Monoclinic Gd3GaO6 from first principles

Gd3GaO6 was modelled from Ga2O3 (C2/m) by replacing 75% of the Ga by Gd in an ordered pattern.

How was it computed?
The geometry is from PBEsol (our DFT code, 420 eV cutoff) under symmetry constraints. Values from the hybrid HSE06 (our DFT code) follow a separate relaxation.

Computing times, on virtual CPUs of a shared AMD EPYC server
Method | k-points | One run
PBEsol (our DFT code) | 8×5×8 | 5.6 min on 1 CPU
r2SCAN (our DFT code) | 8×5×8 | 4.1 min on 2 CPUs
mBEEF (VASP) | 8×5×8 | not given
HSE06 (our DFT code) | 5×3×5 | 3.8 min on 4 CPUs
One run is the wall time to compute the 10-atom cell from scratch, at fixed geometry with those k-points, plus any analysis of its bands, orbitals and charges, which differs between methods. Semilocal runs correct the energies, forces and stresses of HSE06 (our DFT code) for a coarse k-mesh, and a single run's time leaves them out.

An atom moved by 1.0 Å as the cell relaxed, so its bonds may not be those that it was built with. The cell's proportions changed by 32% as it relaxed. PBEsol: Without U the 4f levels lie too near the Fermi level. HSE06: An open 4f shell can settle in one of several states, which need not be the lowest. The HSE06 k-mesh is coarse, which can put its gap about 0.05 eV off. Bulk Gd3GaO6 was computed with parallel spins. At its relaxed geometry under PBEsol, the lower of two antiparallel starts ends within 15 meV per magnetic atom, so the true order is left open.

What does the calculation predict?
Property | Method and value
Band gap (eV) | PBEsol gives 2.41, HSE06 gives 4.18
Formation energy (eV/atom) | PBEsol gives −2.975, HSE06 gives −2.988
Spin moment per atom (μB) | PBEsol gives 2.10, HSE06 gives 2.10
Volume per atom (Å³) | PBEsol gives 14.83, HSE06 gives 15.51

In PBEsol the valence edge is mainly O p.

What has been measured?
A sample of this composition has been made, with a cell that fits Cmc21 (quoted by Liu et al., 2004).

What is known of its stability?
At 0 K, PBEsol finds no imaginary vibration at the zone centre, though r2SCAN in our DFT code finds almost no stiffness against one strain.

Where are the atoms?
The crystal is monoclinic (Cm). Its primitive cell in POSCAR format:
Gd3GaO6
1.0
0 3.4479 0
-1.4651 0 7.2533
5.9713 -1.724 -0.2094
O Gd Ga
6 3 1
Direct
0.2471 0.6214 0.4942
0.789 0.324 0.5779
0.1416 0.0289 0.2832
0.8047 0.9375 0.6094
0.5016 0.7383 0.0032
0.523 0.2992 0.046
0.1379 0.3478 0.2757
0.8675 0.6578 0.735
0.3479 0.1433 0.6958
0.6398 0.9018 0.2796